Trigonal ZrTa3Se8 from first principles

This crystal was built from ZrSe2 (P-3m1) by replacing 75% of the Zr by Ta in an ordered pattern.

r2SCAN+D3(BJ): meta-GGA DFT (our DFT code), gave the structure
HSE06+D3(BJ): hybrid DFT (our DFT code), relaxed for itself
rVV10: plane-wave DFT (our DFT code), relaxed for itself

Computing times, on virtual CPUs of a shared AMD EPYC server
Method | k-points | One run
r2SCAN+D3(BJ) (our DFT code) | 6×5×5 | 67 s on 1 CPU
rVV10 (our DFT code) | 6×5×5 | 47 s on 1 CPU
SCAN+rVV10 (VASP) | 6×5×5 | not given
LAK (VASP) | 6×5×5 | not given
HSE06+D3(BJ) (our DFT code) | 6×5×5 | 52 s on 8 CPUs
One run is the wall time to compute the 12-atom cell from scratch, at fixed geometry with those k-points, plus any analysis of its bands, orbitals and charges, which differs between methods.

HSE06+D3(BJ) (our DFT code): In tests on layered crystals, this functional made a layer's own lattice about 1% too small, and put the layers about 3% too close. HSE06+D3(BJ) tends to make a metal's bands too wide and its moments too large, so a GGA is often nearer to measurement. The density of states is a broadened average over interpolated bands, and can be 20% or more from the value at the Fermi level itself.

The crystal is trigonal (P-3m1). Its primitive cell in extended XYZ format, in Å:
12
Lattice="0 0 6.2387 7.1065 0 0 -3.5533 6.1544 0" pbc="T T T"
Se -0.047 2.024 1.627
Se -1.777 5.129 1.601
Se 3.6 2.024 1.627
Se 1.777 5.183 1.627
Se 1.777 0.972 4.612
Se -0.047 4.13 4.612
Se 5.33 1.026 4.637
Se 3.6 4.13 4.612
Ta 0 0 0
Ta -1.777 3.077 0
Ta 3.553 0 0
Zr 1.777 3.077 0

Formation energy (eV/atom): r2SCAN+D3(BJ) gives −1.054, HSE06+D3(BJ) gives −1.038, rVV10 gives −0.849
Volume per atom (Å³): r2SCAN+D3(BJ) gives 22.74, HSE06+D3(BJ) gives 20.90, rVV10 gives 23.48
Bulk modulus (GPa): rVV10 gives 42
Density of states within 0.4 eV of E_F (states/eV per atom): r2SCAN+D3(BJ) gives 0.45, HSE06+D3(BJ) gives 0.35, rVV10 gives 0.50
Shear modulus (GPa): rVV10 gives 27

It has no band gap in r2SCAN+D3(BJ), and the states at the Fermi level are mainly Ta d and Se p. It has none in HSE06+D3(BJ) either.

At 0 K, r2SCAN+D3(BJ) finds no imaginary vibration at the zone centre.